Tetragonal LaMnCu2 from first principles

LaMnCu2 was built from LaMnAu2 (P4/mmm; itself made from MnZn by substitution) by replacing Au by Cu.

Method
The geometry is from PBEsol (VASP, 500 eV cutoff) under symmetry constraints. Values from the machine-learned potential PET-OMat-S follow a separate relaxation.

Computing times, on virtual CPUs of a shared server
Method | k-points | One run
PBEsol (VASP) | 10×10×5 | 4.3 min on 1 CPU
PET-OMat-S | n/a | under 1 s on 1 CPU
One run is the wall time to compute the 4-atom cell from scratch, at fixed geometry with those k-points, plus any analysis of its bands, orbitals and charges, which differs between methods.

A machine-learned potential finds that this structure, once disturbed, distorts and gains at least 24 meV per atom. The density of states is a broadened average over interpolated bands, and can be 20% or more from the value at the Fermi level itself. The formation energy's elemental references include antiferromagnetic fcc Mn. The Fermi velocity is from interpolated bands, which at times puts it 10 to 20% too low. Bulk LaMnCu2 was computed with parallel spins. At its relaxed geometry under PBEsol, the lower of two antiparallel starts ends about 15 meV per magnetic atom lower, so the moment, gap and stability given are not the ground state's.

Properties
Property | PBEsol | PET-OMat-S
Formation energy (eV/atom) | 0.150 | 0.076
Spin moment per atom (μB) | 0.98 | n/a
Volume per atom (Å³) | 17.01 | 18.10
Bulk modulus (GPa) | n/a | 67
Density of states at E_F (states/eV per atom) | 0.71 | n/a
Mean Fermi velocity (10⁵ m/s) | 4.2 | n/a

It has no band gap in PBEsol.

Stability
At 0 K, PET-OMat-S finds it unstable, with imaginary vibration in a supercell of 16 atoms (down to 69i cm⁻¹). In PBEsol it is unstable against its elements.

Structure
data_LaMnCu2
_symmetry_space_group_name_H-M 'P4/mmm'
_symmetry_Int_Tables_number 123
_cell_length_a 3.135
_cell_length_b 3.135
_cell_length_c 6.924
_cell_angle_alpha 90
_cell_angle_beta 90
_cell_angle_gamma 90
loop_
_atom_site_label
_atom_site_fract_x
_atom_site_fract_y
_atom_site_fract_z
Mn1 0 0 0
La1 0 0 0.5
Cu1 0.5 0.5 0.1831